Relaxed structures: V2Se5

Hydrostatic pressure was applied to V2Se5. The atoms and the lattice relaxed at each pressure.

V2Se5 (I4/mmm), at 1.5 GPa, relaxed in PBEsol (VASP):
{"group": "I4/mmm", "cell": {"a": 6.367, "c": 11.184}, "sites": [["Se", "2a", 0, 0, 0], ["Se", "8f", 0.25, 0.25, 0.25], ["V", "4e", 0, 0, 0.1991]]}

V2Se5 (I4/mmm), at 3 GPa, relaxed in PBEsol (VASP):
{"group": "I4/mmm", "cell": {"a": 6.367, "c": 10.816}, "sites": [["Se", "2a", 0, 0, 0], ["Se", "8f", 0.25, 0.25, 0.25], ["V", "4e", 0, 0, 0.2037]]}

V2Se5 (I4/mmm), at 6 GPa, relaxed in PBEsol (VASP):
{"group": "I4/mmm", "cell": {"a": 6.588, "c": 7.433}, "sites": [["Se", "2a", 0, 0, 0], ["Se", "8f", 0.25, 0.25, 0.25], ["V", "4e", 0, 0, 0.2912]]}
